Relaxed structures: InGa3PSb3

In InGa3PSb3, one Sb atom in 12 (next to 3 Ga and 1 In) was replaced by As, Sn or Te. All runs used one cell of 32 atoms, in which the atoms and the lattice relaxed.

InGa3PSb3 (Amm2), relaxed in GAM (VASP):
{"group": "Amm2", "cell": {"a": 4.406, "b": 8.787, "c": 12.479}, "sites": [["Ga", "2a", 0, 0, 0.0006], ["Ga", "4e", 0.5, 0.2324, 0.2569], ["In", "2a", 0, 0, 0.4854], ["P", "2b", 0.5, 0, 0.3661], ["Sb", "2b", 0.5, 0, 0.8751], ["Sb", "4d", 0, 0.2421, 0.1295]]}

InGa3PSb3 (Amm2), relaxed in r2SCAN+D3(BJ) (our DFT code):
{"group": "Amm2", "cell": {"a": 4.28, "b": 8.519, "c": 12.095}, "sites": [["Ga", "2a", 0, 0, 0.0002], ["Ga", "4e", 0.5, 0.2347, 0.2563], ["In", "2a", 0, 0, 0.4865], ["P", "2b", 0.5, 0, 0.366], ["Sb", "2b", 0.5, 0, 0.8749], ["Sb", "4d", 0, 0.2423, 0.1299]]}

InGa3PSb3 (Amm2), relaxed in HISS (our DFT code):
{"group": "Amm2", "cell": {"a": 4.27, "b": 8.509, "c": 12.094}, "sites": [["Ga", "2a", 0, 0, 0.0003], ["Ga", "4e", 0.5, 0.2349, 0.2562], ["In", "2a", 0, 0, 0.4867], ["P", "2b", 0.5, 0, 0.3663], ["Sb", "2b", 0.5, 0, 0.875], ["Sb", "4d", 0, 0.2425, 0.1297]]}

As substituting for Sb (next to 3 Ga and 1 In) in InGa3PSb3 (Amm2), 1 in 12, relaxed in r2SCAN (our DFT code):
32
Lattice="-8.5623 0 0 4.2811 -8.5262 0 0 0 12.0942" pbc="T T T"
Ga 0 -8.497 0.037
In -4.281 -4.255 0.153
In 0 -4.29 0.203
Sb -2.164 -8.514 1.538
Sb 2.164 -8.514 1.538
P -6.399 -4.282 1.651
P -2.163 -4.282 1.651
Ga -6.419 -2.264 2.949
Ga -2.143 -2.264 2.949
Ga -2.233 -6.268 3.027
Ga 2.233 -6.268 3.027
As -4.281 -6.32 4.468
Sb 0 -6.322 4.482
Sb -4.281 -2.222 4.48
Sb 0 -2.179 4.475
Ga -4.281 -4.37 5.951
In -4.281 -8.428 6.119
Ga 0 -4.25 6.059
In -4.281 -0.005 6.211
Sb -6.395 -4.277 7.533
Sb -2.167 -4.277 7.533
P -2.16 -8.509 7.641
P 2.16 -8.509 7.641
Ga -2.141 -6.523 8.99
Ga 2.141 -6.523 8.99
Ga -6.42 -1.997 8.972
Ga -2.143 -1.997 8.972
Sb -4.281 -6.463 10.521
Sb 0 -6.458 10.524
Sb 0 -2.099 10.519
Sb -4.281 -2.031 10.528
Ga 0 -0.015 12.078

As substituting for Sb (next to 3 Ga and 1 In) in InGa3PSb3 (Amm2), 1 in 12, relaxed in PBEsol (our DFT code):
32
Lattice="-8.5352 0 0 4.2676 -8.4979 -0.0013 0 0.0019 12.0505" pbc="T T T"
Ga 0 -8.47 0.039
In 0 -4.275 0.207
In -4.268 -4.238 0.154
Sb -2.158 -8.485 1.535
Sb 2.158 -8.485 1.535
P -6.379 -4.268 1.641
P -2.157 -4.268 1.641
Ga -6.399 -2.258 2.936
Ga -2.137 -2.258 2.936
Ga -2.227 -6.246 3.014
Ga 2.227 -6.246 3.014
As -4.268 -6.303 4.45
Sb 0 -6.302 4.461
Sb -4.268 -2.209 4.466
Sb 0 -2.168 4.461
Ga -4.268 -4.358 5.928
Ga 0 -4.237 6.038
In -4.268 -8.398 6.099
In -4.268 -0.001 6.192
Sb -6.373 -4.26 7.509
Sb -2.163 -4.26 7.509
P -2.154 -8.479 7.608
P 2.154 -8.479 7.608
Ga -6.399 -1.988 8.936
Ga -2.137 -1.988 8.936
Ga -2.134 -6.502 8.955
Ga 2.134 -6.502 8.955
Sb -4.268 -6.435 10.484
Sb 0 -6.43 10.487
Sb 0 -2.098 10.478
Sb -4.268 -2.024 10.49
Ga 0 -0.018 12.032

As substituting for Sb (next to 3 Ga and 1 In) in InGa3PSb3 (Amm2), 1 in 12, relaxed in GAM (VASP):
32
Lattice="-8.7703 0 0 4.3851 -8.748 -0.0017 0 0.0024 12.4056" pbc="T T T"
Ga 0 -8.723 0.034
In -4.385 -4.369 0.174
In 0 -4.396 0.207
Sb -2.214 -8.739 1.58
Sb 2.214 -8.739 1.58
P -6.558 -4.392 1.683
P -2.213 -4.392 1.683
Ga -6.574 -2.348 3.015
Ga -2.197 -2.348 3.015
Ga -2.28 -6.409 3.092
Ga 2.28 -6.409 3.092
As -4.385 -6.479 4.589
Sb 0 -6.48 4.605
Sb -4.385 -2.279 4.598
Sb 0 -2.239 4.592
Ga -4.385 -4.477 6.109
Ga 0 -4.359 6.215
In -4.385 -8.657 6.292
In -4.385 0.001 6.379
Sb -6.553 -4.385 7.732
Sb -2.217 -4.385 7.732
P -2.207 -8.73 7.83
P 2.207 -8.73 7.83
Ga -2.193 -6.714 9.21
Ga 2.193 -6.714 9.21
Ga -6.574 -2.025 9.197
Ga -2.196 -2.025 9.197
Sb -4.385 -6.63 10.795
Sb 0 -6.628 10.799
Sb -4.385 -2.086 10.806
Sb 0 -2.137 10.793
Ga 0 -0.009 12.394

As substituting for Sb (next to 3 Ga and 1 In) in InGa3PSb3 (Amm2), 1 in 12, relaxed in r2SCAN+D3(BJ) (our DFT code):
32
Lattice="-8.5187 0 0 4.2593 -8.4816 -0.0001 0 0.0002 12.0331" pbc="T T T"
Ga 0 -8.451 0.038
In 0 -4.268 0.205
In -4.259 -4.231 0.153
Sb -2.153 -8.469 1.531
Sb 2.153 -8.469 1.531
P -6.366 -4.261 1.643
P -2.153 -4.261 1.643
Ga -6.386 -2.251 2.933
Ga -2.132 -2.251 2.933
Ga -2.222 -6.237 3.012
Ga 2.222 -6.237 3.012
As -4.259 -6.289 4.444
Sb 0 -6.29 4.458
Sb -4.259 -2.208 4.457
Sb 0 -2.166 4.453
Ga -4.259 -4.348 5.92
Ga 0 -4.227 6.029
In -4.259 -8.383 6.088
In -4.259 -0.004 6.182
Sb -6.362 -4.254 7.496
Sb -2.157 -4.254 7.496
P -2.15 -8.465 7.602
P 2.15 -8.465 7.602
Ga -2.13 -6.488 8.944
Ga 2.13 -6.488 8.944
Ga -6.387 -1.988 8.926
Ga -2.132 -1.988 8.926
Sb -4.259 -6.427 10.468
Sb 0 -6.422 10.47
Sb 0 -2.092 10.465
Sb -4.259 -2.021 10.475
Ga 0 -0.016 12.016

As substituting for Sb (next to 3 Ga and 1 In) in InGa3PSb3 (Amm2), 1 in 12, relaxed in HISS (our DFT code):
32
Lattice="-8.5007 0 0 4.2504 -8.4734 -0.0002 0 0.0003 12.0318" pbc="T T T"
Ga 0 -8.446 0.037
In 0 -4.262 0.198
In -4.25 -4.228 0.151
Sb -2.148 -8.462 1.531
Sb 2.148 -8.462 1.531
P -6.354 -4.255 1.636
P -2.147 -4.255 1.636
Ga -6.373 -2.249 2.934
Ga -2.127 -2.249 2.934
Ga -2.216 -6.23 3.011
Ga 2.216 -6.23 3.011
As -4.25 -6.284 4.449
Sb 0 -6.285 4.462
Sb -4.25 -2.206 4.459
Sb 0 -2.163 4.455
Ga -4.25 -4.341 5.923
Ga 0 -4.223 6.027
In -4.25 -8.378 6.088
In -4.25 -0.005 6.176
Sb -6.35 -4.25 7.496
Sb -2.151 -4.25 7.496
P -2.144 -8.456 7.596
P 2.144 -8.456 7.596
Ga -2.125 -6.482 8.944
Ga 2.125 -6.482 8.944
Ga -6.373 -1.986 8.926
Ga -2.127 -1.986 8.926
Sb -4.25 -6.42 10.47
Sb 0 -6.416 10.473
Sb 0 -2.087 10.467
Sb -4.25 -2.022 10.476
Ga 0 -0.014 12.016

As substituting for Sb (next to 3 Ga and 1 In) in InGa3PSb3 (Amm2), 1 in 12, relaxed in HSE06 (our DFT code):
32
Lattice="-8.5619 0 0 4.281 -8.5315 -0.0004 0 0.0006 12.1152" pbc="T T T"
Ga 0 -8.502 0.036
In -4.281 -4.257 0.152
In 0 -4.292 0.2
Sb -2.163 -8.519 1.541
Sb 2.163 -8.519 1.541
P -6.4 -4.285 1.647
P -2.162 -4.285 1.647
Ga -2.231 -6.272 3.032
Ga 2.231 -6.272 3.032
Ga -6.419 -2.264 2.953
Ga -2.143 -2.264 2.953
As -4.281 -6.327 4.479
Sb 0 -6.327 4.492
Sb -4.281 -2.219 4.489
Sb 0 -2.178 4.485
Ga -4.281 -4.37 5.963
In -4.281 -8.437 6.13
Ga 0 -4.252 6.069
In -4.281 -0.004 6.22
Sb -6.395 -4.279 7.548
Sb -2.167 -4.279 7.548
P -2.16 -8.515 7.649
P 2.16 -8.515 7.649
Ga -2.141 -6.527 9.005
Ga 2.141 -6.527 9.005
Ga -6.419 -1.999 8.989
Ga -2.143 -1.999 8.989
Sb -4.281 -6.463 10.541
Sb 0 -6.459 10.544
Sb 0 -2.1 10.54
Sb -4.281 -2.035 10.549
Ga 0 -0.013 12.1

Sn substituting for Sb (next to 3 Ga and 1 In) in InGa3PSb3 (Amm2), 1 in 12, relaxed in r2SCAN (our DFT code):
32
Lattice="-8.5381 0 0 4.2691 -8.5702 0.0047 0 -0.0067 12.2429" pbc="T T T"
Ga 0 -0.002 0
In 0 -4.273 0.148
In -4.269 -4.284 0.168
Sb -2.123 -8.569 1.543
Sb 2.123 -8.569 1.543
P -2.125 -4.276 1.638
P 2.125 -4.276 1.638
Ga -2.172 -6.285 2.963
Ga 2.172 -6.285 2.963
Ga -6.407 -2.277 2.994
Ga -2.131 -2.277 2.994
Sb 0 -6.371 4.531
Sb -4.269 -2.208 4.548
Sn -4.269 -6.365 4.563
Sb 0 -2.211 4.554
Ga -4.269 -4.311 6.104
Ga 0 -4.302 6.11
In 0 -8.571 6.298
In -4.269 -8.531 6.279
Sb -6.402 -4.285 7.662
Sb -2.137 -4.285 7.662
P -6.405 -0.018 7.773
P -2.133 -0.018 7.773
Ga -2.135 -6.573 9.101
Ga 2.135 -6.573 9.101
Ga -6.406 -2.016 9.106
Ga -2.132 -2.016 9.106
Sb -4.269 -6.502 10.666
Sb 0 -6.501 10.662
Sb -4.269 -2.1 10.652
Sb 0 -2.073 10.656
Ga -4.269 -0.022 12.216

Sn substituting for Sb (next to 3 Ga and 1 In) in InGa3PSb3 (Amm2), 1 in 12, relaxed in PBEsol (our DFT code):
32
Lattice="-8.5096 0 0 4.2548 -8.5295 0.0055 0 -0.0079 12.1849" pbc="T T T"
Ga 0 -0.002 0.008
In 0 -4.251 0.148
In -4.255 -4.264 0.172
Sb -2.114 -8.527 1.541
Sb 2.114 -8.527 1.541
P -2.116 -4.255 1.627
P 2.116 -4.255 1.627
Ga -2.164 -6.252 2.953
Ga 2.164 -6.252 2.953
Ga -6.386 -2.265 2.979
Ga -2.124 -2.265 2.979
Sn -4.255 -6.341 4.534
Sb 0 -6.345 4.502
Sb -4.255 -2.2 4.527
Sb 0 -2.198 4.534
Ga -4.255 -4.295 6.08
Ga 0 -4.286 6.084
In -4.255 -8.491 6.254
In 0 -8.529 6.267
Sb -6.38 -4.266 7.629
Sb -2.129 -4.266 7.629
P -6.383 -0.018 7.73
P -2.127 -0.018 7.73
Ga -2.128 -6.542 9.058
Ga 2.128 -6.542 9.058
Ga -6.384 -2.007 9.061
Ga -2.125 -2.007 9.061
Sb -4.255 -6.471 10.617
Sb 0 -6.469 10.613
Sb -4.255 -2.096 10.6
Sb 0 -2.063 10.605
Ga -4.255 -0.025 12.16

Sn substituting for Sb (next to 3 Ga and 1 In) in InGa3PSb3 (Amm2), 1 in 12, relaxed in GAM (VASP):
32
Lattice="-8.7679 0 0 4.384 -8.7902 0.0046 0 -0.0065 12.5855" pbc="T T T"
Ga 0 -0.001 0
In -4.384 -4.392 0.174
In 0 -4.38 0.159
Sb -2.18 -8.789 1.58
Sb 2.18 -8.789 1.58
P -2.181 -4.382 1.663
P 2.181 -4.382 1.663
Ga -2.216 -6.418 3.018
Ga 2.216 -6.418 3.018
Ga -6.581 -2.359 3.064
Ga -2.187 -2.359 3.064
Sn -4.384 -6.52 4.692
Sb 0 -6.529 4.666
Sb -4.384 -2.277 4.669
Sb 0 -2.273 4.675
Ga -4.384 -4.407 6.311
Ga 0 -4.408 6.29
In -4.384 -8.762 6.488
In -4.384 -0.011 6.488
Sb -2.188 -4.395 7.888
Sb 2.188 -4.395 7.888
P -6.572 -0.022 7.99
P -2.196 -0.022 7.99
Ga -2.189 -6.769 9.355
Ga 2.189 -6.769 9.355
Ga -6.578 -2.046 9.363
Ga -2.19 -2.046 9.363
Sb -4.384 -6.674 10.963
Sb 0 -6.67 10.963
Sb -4.384 -2.146 10.953
Sb 0 -2.12 10.958
Ga -4.384 -0.019 12.559

Sn substituting for Sb (next to 3 Ga and 1 In) in InGa3PSb3 (Amm2), 1 in 12, relaxed in r2SCAN+D3(BJ) (our DFT code):
32
Lattice="-8.4928 0 0 4.2464 -8.524 0.0055 0 -0.0079 12.1847" pbc="T T T"
Ga 0 -0.001 0.002
In 0 -4.25 0.147
In -4.246 -4.261 0.17
Sb -2.111 -8.523 1.538
Sb 2.111 -8.523 1.538
P -2.112 -4.252 1.63
P 2.112 -4.252 1.63
Ga -2.16 -6.25 2.947
Ga 2.16 -6.25 2.947
Ga -6.373 -2.264 2.979
Ga -2.12 -2.264 2.979
Sn -4.246 -6.333 4.54
Sb 0 -6.339 4.507
Sb -4.246 -2.196 4.526
Sb 0 -2.198 4.532
Ga -4.246 -4.288 6.079
Ga 0 -4.279 6.082
In -4.246 -8.486 6.253
In 0 -8.525 6.27
Sb -6.368 -4.264 7.629
Sb -2.125 -4.264 7.629
P -6.371 -0.019 7.736
P -2.122 -0.019 7.736
Ga -2.124 -6.539 9.058
Ga 2.124 -6.539 9.058
Ga -6.372 -2.007 9.063
Ga -2.121 -2.007 9.063
Sb -4.246 -6.467 10.615
Sb 0 -6.466 10.611
Sb -4.246 -2.092 10.601
Sb 0 -2.062 10.606
Ga -4.246 -0.022 12.157

Sn substituting for Sb (next to 3 Ga and 1 In) in InGa3PSb3 (Amm2), 1 in 12, relaxed in HSE06 (our DFT code):
32
Lattice="-8.5315 0 0 4.2658 -8.5749 0.0037 0 -0.0052 12.279" pbc="T T T"
In 0 -4.275 0.144
In -4.266 -4.284 0.162
Sb -6.387 0 1.54
Sb -2.144 0 1.54
P -2.123 -4.274 1.635
P 2.123 -4.274 1.635
Ga -2.17 -6.289 2.954
Ga 2.17 -6.289 2.954
Ga -6.402 -2.276 3.005
Ga -2.13 -2.276 3.005
Sn -4.266 -6.373 4.595
Sb 0 -6.376 4.55
Sb -4.266 -2.204 4.564
Sb 0 -2.212 4.569
Ga -4.266 -4.306 6.126
Ga 0 -4.302 6.131
In -4.266 -8.547 6.303
In -4.266 -0.003 6.314
Sb -6.397 -4.287 7.689
Sb -2.135 -4.287 7.689
P -6.399 -0.018 7.795
P -2.132 -0.018 7.795
Ga -2.134 -6.574 9.126
Ga 2.134 -6.574 9.126
Ga -6.401 -2.019 9.136
Ga -2.13 -2.019 9.136
Sb -4.266 -6.501 10.699
Sb 0 -6.499 10.695
Sb -4.266 -2.101 10.685
Sb 0 -2.074 10.691
Ga -4.266 -0.018 12.248
Ga 0 -0.007 12.275

Te substituting for Sb (next to 3 Ga and 1 In) in InGa3PSb3 (Amm2), 1 in 12, relaxed in r2SCAN (our DFT code):
32
Lattice="-8.6408 0 0 4.3204 -8.6067 0.0109 0 -0.0155 12.204" pbc="T T T"
Ga 0 -8.595 0.012
In -4.32 -4.301 0.152
In 0 -4.297 0.159
Sb -6.49 -0.014 1.517
Sb -2.151 -0.014 1.517
P -6.476 -4.292 1.622
P -2.165 -4.292 1.622
Ga -2.084 -6.317 2.914
Ga 2.084 -6.317 2.914
Ga -6.48 -2.289 2.965
Ga -2.161 -2.289 2.965
Te -4.32 -6.405 4.525
Sb -4.32 -2.233 4.502
Sb 0 -2.214 4.502
Sb 0 -6.392 4.558
Ga 0 -4.284 6.106
Ga -4.32 -4.256 6.155
In -4.32 -0.029 6.271
In 0 -0.089 6.35
Sb -2.147 -4.323 7.648
Sb 2.147 -4.323 7.648
P -2.142 -8.615 7.764
P 2.142 -8.615 7.764
Ga -2.157 -6.604 9.099
Ga 2.157 -6.604 9.099
Ga -6.473 -2.028 9.089
Ga -2.167 -2.028 9.089
Sb -4.32 -6.537 10.625
Sb 0 -6.535 10.633
Sb -4.32 -2.09 10.631
Sb 0 -2.1 10.617
Ga -4.32 -8.619 12.197

Te substituting for Sb (next to 3 Ga and 1 In) in InGa3PSb3 (Amm2), 1 in 12, relaxed in PBEsol (our DFT code):
32
Lattice="-8.6112 0 0 4.3056 -8.5693 0.0105 0 -0.015 12.1453" pbc="T T T"
Ga 0 -8.554 0.018
In -4.306 -4.282 0.15
In 0 -4.281 0.161
Sb -6.469 -0.014 1.513
Sb -2.142 -0.014 1.513
P -6.452 -4.274 1.609
P -2.159 -4.274 1.609
Ga -2.08 -6.291 2.903
Ga 2.08 -6.291 2.903
Ga -6.458 -2.28 2.949
Ga -2.154 -2.28 2.949
Te -4.306 -6.378 4.501
Sb 0 -6.365 4.54
Sb -4.306 -2.222 4.478
Sb 0 -2.202 4.478
Ga 0 -4.261 6.083
Ga -4.306 -4.239 6.127
In -4.306 -0.032 6.242
In 0 -0.085 6.316
Sb -2.14 -4.304 7.616
Sb 2.14 -4.304 7.616
P -2.135 -8.577 7.721
P 2.135 -8.577 7.721
Ga -6.451 -2.018 9.044
Ga -2.16 -2.018 9.044
Ga -2.15 -6.575 9.053
Ga 2.15 -6.575 9.053
Sb -4.306 -6.506 10.572
Sb 0 -6.505 10.581
Sb -4.306 -2.079 10.581
Sb 0 -2.094 10.565
Ga -4.306 -8.582 12.139

Te substituting for Sb (next to 3 Ga and 1 In) in InGa3PSb3 (Amm2), 1 in 12, relaxed in GAM (VASP):
32
Lattice="-8.8609 0 0 4.4305 -8.8128 0.0146 0 -0.0206 12.5224" pbc="T T T"
Ga 0 -8.798 0.015
In -4.43 -4.403 0.172
In 0 -4.399 0.17
Sb -6.654 -0.013 1.554
Sb -2.207 -0.013 1.554
P -6.644 -4.396 1.657
P -2.217 -4.396 1.657
Ga -2.135 -6.446 2.983
Ga 2.135 -6.446 2.983
Ga -6.645 -2.367 3.042
Ga -2.216 -2.367 3.042
Te -4.43 -6.556 4.646
Sb -4.43 -2.288 4.626
Sb 0 -2.273 4.627
Sb 0 -6.542 4.679
Ga -4.43 -4.36 6.315
Ga 0 -4.39 6.271
In 0 -0.101 6.537
In -4.43 -0.028 6.451
Sb -2.204 -4.431 7.847
Sb 2.204 -4.431 7.847
P -6.631 -0.016 7.95
P -2.23 -0.016 7.95
Ga -2.214 -6.787 9.332
Ga 2.214 -6.787 9.332
Ga -6.638 -2.061 9.323
Ga -2.223 -2.061 9.323
Sb -4.43 -6.698 10.908
Sb 0 -6.699 10.912
Sb -4.43 -2.143 10.914
Sb 0 -2.149 10.899
Ga -4.43 -8.826 12.52

Te substituting for Sb (next to 3 Ga and 1 In) in InGa3PSb3 (Amm2), 1 in 12, relaxed in r2SCAN+D3(BJ) (our DFT code):
32
Lattice="-8.5961 0 0 4.298 -8.5621 0.0111 0 -0.0157 12.1382" pbc="T T T"
Ga 0 -8.55 0.015
In -4.298 -4.279 0.151
In 0 -4.275 0.16
Sb -6.457 -0.014 1.511
Sb -2.139 -0.014 1.511
P -6.442 -4.27 1.614
P -2.154 -4.27 1.614
Ga -2.075 -6.285 2.9
Ga 2.075 -6.285 2.9
Ga -6.447 -2.276 2.948
Ga -2.149 -2.276 2.948
Te -4.298 -6.374 4.5
Sb 0 -6.361 4.534
Sb -4.298 -2.222 4.477
Sb 0 -2.2 4.477
Ga 0 -4.26 6.074
Ga -4.298 -4.235 6.122
In -4.298 -0.03 6.237
In 0 -0.086 6.316
Sb -2.136 -4.301 7.609
Sb 2.136 -4.301 7.609
P -2.131 -8.571 7.721
P 2.131 -8.571 7.721
Ga -2.146 -6.569 9.049
Ga 2.146 -6.569 9.049
Ga -6.44 -2.018 9.039
Ga -2.156 -2.018 9.039
Sb -4.298 -6.502 10.567
Sb 0 -6.5 10.576
Sb -4.298 -2.08 10.574
Sb 0 -2.091 10.559
Ga -4.298 -8.575 12.131

Te substituting for Sb (next to 3 Ga and 1 In) in InGa3PSb3 (Amm2), 1 in 12, relaxed in HSE06 (our DFT code):
32
Lattice="-8.6488 0 0 4.3244 -8.5993 0.0142 0 -0.0201 12.2254" pbc="T T T"
In -4.324 -4.296 0.164
In 0 -4.29 0.167
Sb -6.495 -0.015 1.521
Sb -2.154 -0.015 1.521
P -6.484 -4.288 1.629
P -2.164 -4.288 1.629
Ga -2.082 -6.313 2.922
Ga 2.082 -6.313 2.922
Ga -6.487 -2.287 2.981
Ga -2.161 -2.287 2.981
Te -4.324 -6.406 4.529
Sb -4.324 -2.23 4.516
Sb 0 -2.206 4.518
Sb 0 -6.396 4.568
Ga 0 -4.284 6.117
Ga -4.324 -4.26 6.163
In -4.324 -0.032 6.286
In 0 -0.083 6.365
Sb -2.15 -4.325 7.66
Sb 2.15 -4.325 7.66
P -2.144 -8.609 7.771
P 2.144 -8.609 7.771
Ga -2.159 -6.601 9.117
Ga 2.159 -6.601 9.117
Ga -6.478 -2.029 9.1
Ga -2.17 -2.029 9.1
Sb -4.324 -6.527 10.648
Sb -4.324 -2.103 10.649
Sb 0 -2.109 10.632
Sb 0 -6.526 10.657
Ga -4.324 -8.617 12.217
Ga 0 -8.61 12.236
